Relaxed structures: LiPbBr3

In LiPbBr3, one Pb atom in 6 was replaced by Cu or Ga. All runs used one cell of 30 atoms, in which the atoms and the lattice relaxed.

LiPbBr3 (P21/m), relaxed in HSE06:
{"group": "P2_1/m", "cell": {"a": 7.292, "b": 4.468, "c": 10.411, "beta": 91.09}, "sites": [["Br", "2e", 0.0515, 0.75, 0.6475], ["Br", "2e", 0.2644, 0.25, 0.9991], ["Br", "2e", 0.4378, 0.75, 0.3357], ["Li", "2e", 0.1086, 0.75, 0.4032], ["Pb", "2e", 0.407, 0.75, 0.8226]]}

LiPbBr3 (P21/m), relaxed in r2SCAN+rVV10:
{"group": "P2_1/m", "cell": {"a": 6.813, "b": 4.429, "c": 10.241, "beta": 91.27}, "sites": [["Br", "2e", 0.0129, 0.25, 0.6525], ["Br", "2e", 0.2406, 0.75, 0.0125], ["Br", "2e", 0.4896, 0.25, 0.347], ["Li", "2e", 0.1403, 0.25, 0.4169], ["Pb", "2e", 0.3804, 0.25, 0.8293]]}

Cu substituting for Pb in LiPbBr3 (P21/m), 1 in 6, spin-polarized, relaxed in HSE06:
30
Lattice="7.4228 -4.3422 0.1203 -0.1124 4.334 10.2457 -7.4406 -8.7087 -0.1002" pbc="T T T"
Br -1.764 -9.814 0.092
Pb -3.023 -7.68 1.768
Pb -3.129 -3.264 1.75
Pb 4.445 -3.197 1.887
Br -4.438 -5.431 3.263
Br 3.068 -5.453 3.491
Br -0.615 -7.578 3.635
Br -0.589 -3.28 3.646
Br 3.159 -1.07 3.606
Br 6.931 -3.291 3.673
Li 0.657 -5.441 4.122
Li 0.691 -1.134 4.14
Li 0.611 -9.761 4.22
Li -0.9 -3.341 6.232
Li -0.857 1.128 6.16
Li -0.917 -7.602 6.261
Br 0.223 -9.764 6.682
Br 0.392 -5.462 6.687
Br 0.285 -1.116 6.691
Br 4.109 -3.316 6.818
Br -3.366 -7.19 6.965
Br -3.333 -3.688 6.993
Pb 2.954 -5.54 8.442
Pb 2.957 -1.01 8.387
Cu -4.144 -5.461 8.538
Br -5.337 -3.757 9.881
Br 2.116 1.51 9.987
Br -2.1 -1.142 10.143
Br 1.866 -3.226 10.207
Br 5.291 -1.055 10.232

Cu substituting for Pb in LiPbBr3 (P21/m), 1 in 6, spin-polarized, relaxed in PBEsol (doubtful: it relaxed to a cell whose proportions differ from the given one's by over 8%):
30
Lattice="7.231 -4.2897 0.1456 -0.0718 4.2758 9.9045 -7.2398 -8.5892 -0.1248" pbc="T T T"
Br 1.85 -7.424 0.072
Pb -2.932 -3.216 1.63
Pb -2.872 -7.583 1.651
Pb 4.322 -3.165 1.852
Br -4.142 -5.366 3.222
Br -0.43 -3.247 3.425
Br -0.489 -7.493 3.475
Br 6.833 -3.219 3.513
Br 3.204 -5.442 3.563
Br 3.236 -1.008 3.652
Li 0.769 -5.389 4.003
Li 0.764 -1.091 3.973
Li 0.713 -9.627 4.115
Li -0.959 -3.278 5.974
Li -0.841 1.128 5.953
Li -0.945 -7.523 6.059
Br 0.312 -5.374 6.517
Br 0.257 -1.104 6.485
Br 0.25 -9.631 6.556
Br -3.406 -7.08 6.62
Br 3.937 -3.31 6.551
Br -3.39 -3.627 6.676
Pb 2.858 -1.004 8.115
Pb 2.813 -5.466 8.227
Cu -4.088 -5.394 8.244
Br -5.258 -3.727 9.613
Br -1.919 -1.137 9.699
Br 1.983 1.468 9.704
Br -1.819 -5.461 9.829
Br 5.27 -0.995 9.865

Cu substituting for Pb in LiPbBr3 (P21/m), 1 in 6, spin-polarized, relaxed in r2SCAN:
30
Lattice="7.2265 -4.3429 0.1416 -0.0791 4.3319 10.0861 -7.2356 -8.6962 -0.1241" pbc="T T T"
Br 1.84 -7.503 0.058
Pb -2.86 -7.684 1.68
Pb -2.934 -3.255 1.676
Pb 4.325 -3.197 1.867
Br -4.147 -5.431 3.264
Br -0.48 -7.581 3.541
Br -0.41 -3.292 3.49
Br 3.206 -5.512 3.607
Br 6.826 -3.263 3.58
Br 3.23 -1.023 3.687
Li 0.774 -5.457 4.08
Li 0.755 -1.105 4.052
Li 0.704 -9.749 4.18
Li -0.849 1.135 6.049
Li -0.948 -3.326 6.063
Li -0.933 -7.603 6.151
Br 0.231 -9.752 6.641
Br 0.319 -5.44 6.613
Br 0.241 -1.118 6.582
Br 3.928 -3.351 6.707
Br -3.396 -7.162 6.769
Br -3.377 -3.656 6.83
Pb 2.845 -1.01 8.272
Cu -4.17 -5.456 8.363
Pb 2.805 -5.529 8.39
Br -5.285 -3.772 9.785
Br -1.914 -1.145 9.904
Br 1.939 1.484 9.864
Br -1.781 -5.527 10.064
Br 5.262 -1.005 10.059

Ga substituting for Pb in LiPbBr3 (P21/m), 1 in 6, spin-polarized, relaxed in HSE06:
30
Lattice="7.3744 -4.3884 0.0014 -0.2715 4.395 10.3089 -7.3818 -8.788 -0.005" pbc="T T T"
Br -1.926 -5.494 0.034
Br 5.374 -5.453 0.027
Pb -3.116 -7.694 1.825
Pb -3.118 -3.3 1.795
Pb 4.236 -3.276 1.855
Br -4.361 -5.524 3.389
Br 3.009 -5.478 3.438
Br 3.022 -1.064 3.499
Br -0.585 -3.3 3.642
Br 6.799 -3.261 3.635
Br -0.591 -7.705 3.67
Li 0.593 -5.508 4.13
Li 0.584 -1.082 4.142
Li 0.636 -9.878 4.247
Li -0.951 -3.338 6.209
Li -0.907 1.193 6.233
Li -0.902 -7.738 6.274
Br -7.04 -5.485 6.746
Br 0.293 -5.505 6.692
Br 0.182 -1.097 6.699
Br 4.022 -3.241 6.818
Br -3.364 -3.551 6.926
Br -3.363 -7.475 6.951
Pb 2.863 -5.559 8.404
Pb 2.784 -1.028 8.419
Ga -4.263 -5.519 8.575
Br -5.578 -3.474 10.105
Br 1.768 1.346 10.127
Br -2.241 -5.516 10.193
Br 1.687 -3.323 10.187

Ga substituting for Pb in LiPbBr3 (P21/m), 1 in 6, spin-polarized, relaxed in PBEsol (doubtful: it relaxed to a cell whose proportions differ from the given one's by over 8%):
30
Lattice="7.1109 -4.3426 0.0088 -0.2546 4.3442 10.0257 -7.1002 -8.6669 -0.0182" pbc="T T T"
Pb -2.854 -7.618 1.684
Pb -2.889 -3.247 1.703
Pb 4.149 -3.212 1.772
Br -3.935 -5.454 3.385
Br -0.384 -3.271 3.447
Br 3.145 -5.447 3.49
Br 6.671 -3.178 3.51
Br 3.111 -1.013 3.505
Br -0.428 -7.649 3.552
Li 0.672 -1.043 4.029
Li 0.722 -5.468 4.054
Li 0.818 -9.749 4.185
Li -1.033 -3.298 5.943
Li -0.956 1.173 6.04
Li -0.977 -7.641 6.094
Br 0.065 -1.09 6.528
Br 0.171 -5.429 6.556
Br -3.435 -3.481 6.623
Br 3.719 -3.173 6.566
Br -3.435 -7.407 6.656
Br -6.792 -5.407 6.679
Pb 2.704 -5.469 8.207
Ga -4.35 -5.427 8.287
Pb 2.573 -1.01 8.258
Br -2.132 -5.469 9.809
Br -5.474 -3.426 9.889
Br -1.974 -1.066 9.944
Br 1.551 1.335 9.943
Br 1.532 -3.308 10.018
Br 5.02 -1.002 9.965

Ga substituting for Pb in LiPbBr3 (P21/m), 1 in 6, spin-polarized, relaxed in r2SCAN:
30
Lattice="7.1712 -4.3849 0.0396 -0.2113 4.3902 10.1807 -7.1682 -8.764 -0.0486" pbc="T T T"
Pb -2.906 -7.682 1.722
Pb -2.92 -3.29 1.721
Pb 4.178 -3.261 1.832
Br -4.018 -5.518 3.402
Br 3.148 -5.496 3.538
Br -0.408 -3.305 3.521
Br -0.431 -7.706 3.588
Br 6.727 -3.226 3.575
Br 3.113 -1.024 3.552
Li 0.716 -5.515 4.108
Li 0.666 -1.059 4.09
Li 0.773 -9.854 4.235
Li -0.967 -3.337 6.062
Li -0.938 1.2 6.113
Li -0.929 -7.725 6.169
Br 0.237 -5.496 6.643
Br 0.099 -1.089 6.619
Br -6.868 -5.47 6.692
Br 3.794 -3.201 6.707
Br -3.394 -7.472 6.791
Br -3.376 -3.551 6.756
Pb 2.772 -5.542 8.346
Ga -4.239 -5.505 8.426
Pb 2.625 -1.022 8.394
Br -2.106 -5.526 9.936
Br -5.461 -3.44 10.036
Br -1.957 -1.074 10.106
Br 5.079 -1.025 10.149
Br 1.634 1.351 10.113
Br 1.598 -3.351 10.174
